Cubic Zr3InC from first principles

The starting structure is a calculated one from the Alexandria database (agm002140696).

Method
Our DFT code relaxed the cell in r2SCAN, with our DFT code's soft PAW datasets, plane waves to 500 eV, Gaussian smearing of 0.1 eV. A copy was also relaxed with PBEsol (our DFT code), the machine-learned potential SevenNet-l3i5 and the hybrid HSE06 (our DFT code).

Computing times, on virtual CPUs of a shared AMD EPYC server
Method | k-points | One run
r2SCAN (our DFT code) | 9×9×9 | 20 s on 1 CPU
r2SCAN (VASP) | 9×9×9 | not given
PBEsol (our DFT code) | 9×9×9 | 12 s on 1 CPU
r2SCAN+SOC (our DFT code) | 9×9×9 | 31 s on 1 CPU
TM (VASP) | 9×9×9 | not given
HSE06 (our DFT code) | 9×9×9 | 55 s on 6 CPUs
SevenNet-l3i5 | n/a | under 1 s on 1 CPU
One run is the wall time to compute the 5-atom cell from scratch, at fixed geometry with those k-points, plus any analysis of its bands, orbitals and charges, which differs between methods.

The formation energy's elemental references include diamond-cubic C. HSE06 tends to make a metal's bands too wide and its moments too large, so a GGA is often nearer to measurement. The density of states is a broadened average over interpolated bands, and can be 20% or more from the value at the Fermi level itself.

Structure
The crystal is cubic (Pm-3m). Its primitive cell in extended XYZ format, in Å:
5
Lattice="4.5675 0 0 0 4.5675 0 0 0 4.5675" pbc="T T T"
C 2.284 2.284 2.284
Zr 0 2.284 2.284
Zr 2.284 0 2.284
Zr 2.284 2.284 0
In 0 0 0

Properties
Formation energy (eV/atom): r2SCAN gives −0.676, PBEsol gives −0.618, SevenNet-l3i5 gives −0.613, HSE06 gives −0.663
Bulk modulus (GPa): PBEsol gives 144, SevenNet-l3i5 gives 153, HSE06 gives 144
Density of states within 0.4 eV of E_F (states/eV per atom): r2SCAN gives 0.51, PBEsol gives 0.53, HSE06 gives 0.40
Shear modulus (GPa): PBEsol gives 82, SevenNet-l3i5 gives 62, HSE06 gives 89

Stability
At 0 K, PBEsol finds no imaginary vibration at the zone centre.